WRuCu2 (Amm2)

This crystal was modelled from WRuIr2 (Amm2) by replacing Ir by Cu.

How was it computed?
The geometry is from r2SCAN (our DFT code, 500 eV cutoff) under symmetry constraints. Values from the hybrid HSE06 (our DFT code) and PBEsol (our DFT code) follow a separate relaxation.

Computing times, on virtual CPUs of a shared AMD EPYC server
Method | k-points | One run
r2SCAN (our DFT code) | 9×8×8 | 86 s on 1 CPU
PBEsol (our DFT code) | 9×8×8 | 87 s on 1 CPU
TM (VASP) | 9×8×8 | not given
r2SCAN+SOC (our DFT code) | 9×8×8 | 2.5 min on 2 CPUs
HSE06 (our DFT code) | 7×7×7 | 63 s on 6 CPUs
HSE03+SOC (our DFT code) | 7×7×7 | 3.8 min on 16 CPUs
One run is the wall time to compute the 8-atom cell from scratch, at fixed geometry with those k-points, plus any analysis of its bands, orbitals and charges, which differs between methods.

The resistivity is only the part that phonons cause in a perfect, ordered crystal, by the Boltzmann equation with harmonic phonons and no thermal expansion. In tests, half of 74 compounds measured 1.1 to 2 times r2SCAN's value, or 1.2 to 2.1 times PBEsol's, in part from their defects. A quarter measured more, carbides often several times as much, and a few about a third less than was computed. Spin-orbit coupling is left out, and can matter with W: in tests with Ta, W, Re, Ir and Pt, leaving it out put the resistivity 4 to 36% low. The mean over directions is the inverse of the mean conductivity, and is near a polycrystal's value. HSE06 tends to make a metal's bands too wide and its moments too large, so a GGA is often nearer to measurement.

Where are the atoms?
Orthorhombic, Amm2 (No. 38), with a = 4.284 Å, b = 5.444 Å, c = 9.034 Å
Ru 4d (0, 0.241, 0.247)
W 2a (0, 0, 0.980), 2b (1/2, 0, 0.686)
Cu 2a (0, 0, 0.498), 2b (1/2, 0, 0.155), 4e (1/2, 0.229, 0.426)

What does the calculation predict?
Property | r2SCAN | HSE06 | PBEsol
Formation energy (eV/atom) | 0.231 | 0.287 | 0.215
Volume per atom (Å³) | 13.17 | 13.22 | 13.00
Resistivity from phonons at 300 K (mean over directions), in μΩ cm | 52.7 | n/a | 44.2
Bulk modulus (GPa) | n/a | n/a | 249

It has no band gap in r2SCAN, and the states at the Fermi level are mainly W d and Ru d. It has none in HSE06 or HSE03+SOC either.

What is known of its stability?
At 0 K, r2SCAN finds no imaginary vibration in a supercell of 96 atoms. In r2SCAN it is unstable against its elements.